Relaxed structures: Hf3ZrC2

A uniaxial stress strained Hf3ZrC2 along [010]. Positive strain is tensile. Indices refer to the conventional cell of the ordered crystal (Pm). On the hexagonal axes of the simpler crystal in which Zr and Hf aren't told apart, [010] is of the type <11-20>. The atoms and the rest of the lattice relaxed, so that the only stress is the imposed one.

Hf3ZrC2 (Pm), -2% uniaxial strain along [010], relaxed in r2SCAN (VASP):
{"group": "Pm", "cell": {"a": 5.673, "b": 3.225, "c": 5.746, "beta": 111.03}, "sites": [["C", "1a", 0.9981, 0, 0.0023], ["C", "1b", 0.995, 0.5, 0.4954], ["Hf", "1a", 0.7622, 0, 0.2501], ["Hf", "1b", 0.2332, 0.5, 0.2507], ["Hf", "1b", 0.7689, 0.5, 0.7496], ["Zr", "1a", 0.2426, 0, 0.7518]]}

Hf3ZrC2 (Pm), -2% uniaxial strain along [010], relaxed in PBEsol (Quantum ESPRESSO):
{"group": "Pm", "cell": {"a": 5.613, "b": 3.201, "c": 5.686, "beta": 110.32}, "sites": [["C", "1a", 0.9987, 0, 0.0016], ["C", "1b", 0.9967, 0.5, 0.4969], ["Hf", "1a", 0.7608, 0, 0.2515], ["Hf", "1b", 0.2361, 0.5, 0.2492], ["Hf", "1b", 0.7655, 0.5, 0.751], ["Zr", "1a", 0.2421, 0, 0.7497]]}

Hf3ZrC2 (Pm), -1% uniaxial strain along [010], relaxed in r2SCAN (VASP):
{"group": "Pm", "cell": {"a": 5.644, "b": 3.258, "c": 5.729, "beta": 110.61}, "sites": [["C", "1a", 0.998, 0, 0.0023], ["C", "1b", 0.995, 0.5, 0.4954], ["Hf", "1a", 0.7626, 0, 0.2523], ["Hf", "1b", 0.233, 0.5, 0.2487], ["Hf", "1b", 0.7692, 0.5, 0.7516], ["Zr", "1a", 0.2423, 0, 0.7497]]}

Hf3ZrC2 (Pm), -1% uniaxial strain along [010], relaxed in PBEsol (Quantum ESPRESSO):
{"group": "Pm", "cell": {"a": 5.59, "b": 3.233, "c": 5.671, "beta": 110.06}, "sites": [["C", "1a", 0.9987, 0, 0.0016], ["C", "1b", 0.9968, 0.5, 0.497], ["Hf", "1a", 0.7612, 0, 0.2532], ["Hf", "1b", 0.236, 0.5, 0.2476], ["Hf", "1b", 0.7657, 0.5, 0.7526], ["Zr", "1a", 0.2417, 0, 0.748]]}

Hf3ZrC2 (Pm), +1% uniaxial strain along [010], relaxed in r2SCAN (VASP):
{"group": "Pm", "cell": {"a": 5.582, "b": 3.324, "c": 5.693, "beta": 109.48}, "sites": [["C", "1a", 0.9978, 0, 0.0022], ["C", "1b", 0.9952, 0.5, 0.4955], ["Hf", "1a", 0.7638, 0, 0.2578], ["Hf", "1b", 0.2329, 0.5, 0.2437], ["Hf", "1b", 0.7694, 0.5, 0.7564], ["Zr", "1a", 0.241, 0, 0.7443]]}

Hf3ZrC2 (Pm), +1% uniaxial strain along [010], relaxed in PBEsol (Quantum ESPRESSO):
{"group": "Pm", "cell": {"a": 5.547, "b": 3.299, "c": 5.648, "beta": 109.59}, "sites": [["C", "1a", 0.9986, 0, 0.0016], ["C", "1b", 0.9968, 0.5, 0.4969], ["Hf", "1a", 0.762, 0, 0.2565], ["Hf", "1b", 0.2355, 0.5, 0.2446], ["Hf", "1b", 0.7662, 0.5, 0.7555], ["Zr", "1a", 0.241, 0, 0.7449]]}

Hf3ZrC2 (Pm), +2% uniaxial strain along [010], relaxed in r2SCAN (VASP):
{"group": "Pm", "cell": {"a": 5.551, "b": 3.357, "c": 5.676, "beta": 108.8}, "sites": [["C", "1a", 0.9978, 0, 0.0021], ["C", "1b", 0.9952, 0.5, 0.4956], ["Hf", "1a", 0.7647, 0, 0.2611], ["Hf", "1b", 0.2328, 0.5, 0.2407], ["Hf", "1b", 0.7695, 0.5, 0.7595], ["Zr", "1a", 0.2401, 0, 0.741]]}

Hf3ZrC2 (Pm), +2% uniaxial strain along [010], relaxed in PBEsol (Quantum ESPRESSO):
{"group": "Pm", "cell": {"a": 5.525, "b": 3.331, "c": 5.637, "beta": 109.33}, "sites": [["C", "1a", 0.9985, 0, 0.0016], ["C", "1b", 0.9968, 0.5, 0.4969], ["Hf", "1a", 0.7625, 0, 0.2583], ["Hf", "1b", 0.2353, 0.5, 0.2429], ["Hf", "1b", 0.7664, 0.5, 0.7571], ["Zr", "1a", 0.2405, 0, 0.7433]]}

Hf3ZrC2 (Pm), +2% uniaxial strain along [010], other dimensions held, relaxed in r2SCAN (VASP):
{"group": "Pm", "cell": {"a": 5.612, "b": 3.357, "c": 5.709, "beta": 109.98}, "sites": [["C", "1a", 0.9977, 0, 0.0022], ["C", "1b", 0.9952, 0.5, 0.4954], ["Hf", "1a", 0.7655, 0, 0.2571], ["Hf", "1b", 0.2316, 0.5, 0.2446], ["Hf", "1b", 0.7707, 0.5, 0.7555], ["Zr", "1a", 0.2394, 0, 0.7451]]}

Hf3ZrC2 (Pm), +2% uniaxial strain along [010], other dimensions held, relaxed in PBEsol (Quantum ESPRESSO):
{"group": "Pm", "cell": {"a": 5.569, "b": 3.331, "c": 5.659, "beta": 109.82}, "sites": [["C", "1a", 0.9985, 0, 0.0016], ["C", "1b", 0.9967, 0.5, 0.4968], ["Hf", "1a", 0.7636, 0, 0.2567], ["Hf", "1b", 0.2341, 0.5, 0.2445], ["Hf", "1b", 0.7676, 0.5, 0.7555], ["Zr", "1a", 0.2395, 0, 0.7449]]}
